Relaxed structures: HfZrCN

A uniaxial stress strained HfZrCN along [100]. Positive strain is tensile. Indices refer to the conventional cell of the ordered crystal (Cm). The atoms and the rest of the lattice relaxed, so that the only stress is the imposed one.

HfZrCN (Cm), relaxed in LDA (Quantum ESPRESSO):
{"group": "Cm", "cell": {"a": 10.679, "b": 3.221, "c": 9.111, "beta": 115.25}, "sites": [["C", "2a", 0.1664, 0.5, 0.3314], ["C", "2a", 0.3322, 0, 0.1658], ["C", "2a", 0.334, 0, 0.6668], ["Hf", "2a", 0.1675, 0.5, 0.0857], ["Hf", "2a", 0.3318, 0, 0.4157], ["Hf", "2a", 0.4997, 0.5, 0.2513], ["N", "2a", 0.0016, 0, 0.0013], ["N", "2a", 0.1688, 0.5, 0.8374], ["N", "2a", 0.497, 0.5, 0.497], ["Zr", "2a", 0.1678, 0.5, 0.5825], ["Zr", "2a", 0.3333, 0, 0.9168], ["Zr", "2a", 0.4998, 0.5, 0.7483]]}

HfZrCN (Cm), -1.6% uniaxial strain along [100], relaxed in LDA (Quantum ESPRESSO):
{"group": "Cm", "cell": {"a": 10.508, "b": 3.235, "c": 9.106, "beta": 114.75}, "sites": [["C", "2a", 0.1664, 0.5, 0.3316], ["C", "2a", 0.3322, 0, 0.1658], ["C", "2a", 0.3339, 0, 0.6666], ["Hf", "2a", 0.1674, 0.5, 0.0856], ["Hf", "2a", 0.3321, 0, 0.4158], ["Hf", "2a", 0.4997, 0.5, 0.2512], ["N", "2a", 0.0016, 0, 0.0012], ["N", "2a", 0.1689, 0.5, 0.8378], ["N", "2a", 0.497, 0.5, 0.4967], ["Zr", "2a", 0.0001, 0, 0.7484], ["Zr", "2a", 0.1674, 0.5, 0.5824], ["Zr", "2a", 0.3333, 0, 0.9168]]}

HfZrCN (Cm), -0.8% uniaxial strain along [100], relaxed in LDA (Quantum ESPRESSO):
{"group": "Cm", "cell": {"a": 10.594, "b": 3.228, "c": 9.109, "beta": 115.0}, "sites": [["C", "2a", 0.1664, 0.5, 0.3315], ["C", "2a", 0.3322, 0, 0.1658], ["C", "2a", 0.334, 0, 0.6667], ["Hf", "2a", 0.1675, 0.5, 0.0857], ["Hf", "2a", 0.332, 0, 0.4158], ["Hf", "2a", 0.4997, 0.5, 0.2512], ["N", "2a", 0.0016, 0, 0.0012], ["N", "2a", 0.1689, 0.5, 0.8376], ["N", "2a", 0.497, 0.5, 0.4969], ["Zr", "2a", 0.1676, 0.5, 0.5824], ["Zr", "2a", 0.3333, 0, 0.9168], ["Zr", "2a", 0.4999, 0.5, 0.7484]]}

HfZrCN (Cm), +0.8% uniaxial strain along [100], relaxed in LDA (Quantum ESPRESSO):
{"group": "Cm", "cell": {"a": 10.765, "b": 3.214, "c": 9.114, "beta": 115.48}, "sites": [["C", "2a", 0.1659, 0.5, 0.3331], ["C", "2a", 0.1678, 0.5, 0.8342], ["C", "2a", 0.3336, 0, 0.6687], ["Hf", "2a", 0.0002, 0, 0.7487], ["Hf", "2a", 0.1683, 0.5, 0.5843], ["Hf", "2a", 0.3324, 0, 0.9144], ["N", "2a", 0.003, 0, 0.5029], ["N", "2a", 0.3313, 0, 0.1627], ["N", "2a", 0.4983, 0.5, 0.9987], ["Zr", "2a", 0.0004, 0, 0.2517], ["Zr", "2a", 0.1667, 0.5, 0.0832], ["Zr", "2a", 0.332, 0, 0.4175]]}

HfZrCN (Cm), +1.6% uniaxial strain along [100], relaxed in LDA (Quantum ESPRESSO):
{"group": "Cm", "cell": {"a": 10.85, "b": 3.208, "c": 9.116, "beta": 115.7}, "sites": [["C", "2a", 0.1659, 0.5, 0.333], ["C", "2a", 0.1678, 0.5, 0.8342], ["C", "2a", 0.3336, 0, 0.6687], ["Hf", "2a", 0.0002, 0, 0.7487], ["Hf", "2a", 0.1684, 0.5, 0.5844], ["Hf", "2a", 0.3324, 0, 0.9144], ["N", "2a", 0.0029, 0, 0.5027], ["N", "2a", 0.3314, 0, 0.1629], ["N", "2a", 0.4983, 0.5, 0.9987], ["Zr", "2a", 0.0006, 0, 0.2517], ["Zr", "2a", 0.1667, 0.5, 0.0831], ["Zr", "2a", 0.3318, 0, 0.4174]]}

HfZrCN (Cm), +1.6% uniaxial strain along [100], other dimensions held, relaxed in LDA (Quantum ESPRESSO):
{"group": "Cm", "cell": {"a": 10.85, "b": 3.221, "c": 9.138, "beta": 115.6}, "sites": [["C", "2a", 0.1659, 0.5, 0.3331], ["C", "2a", 0.1678, 0.5, 0.8342], ["C", "2a", 0.3336, 0, 0.6687], ["Hf", "2a", 0.0002, 0, 0.7486], ["Hf", "2a", 0.1684, 0.5, 0.5844], ["Hf", "2a", 0.3323, 0, 0.9143], ["N", "2a", 0.003, 0, 0.5028], ["N", "2a", 0.3313, 0, 0.1628], ["N", "2a", 0.4983, 0.5, 0.9987], ["Zr", "2a", 0.0006, 0, 0.2518], ["Zr", "2a", 0.1668, 0.5, 0.0832], ["Zr", "2a", 0.3318, 0, 0.4174]]}
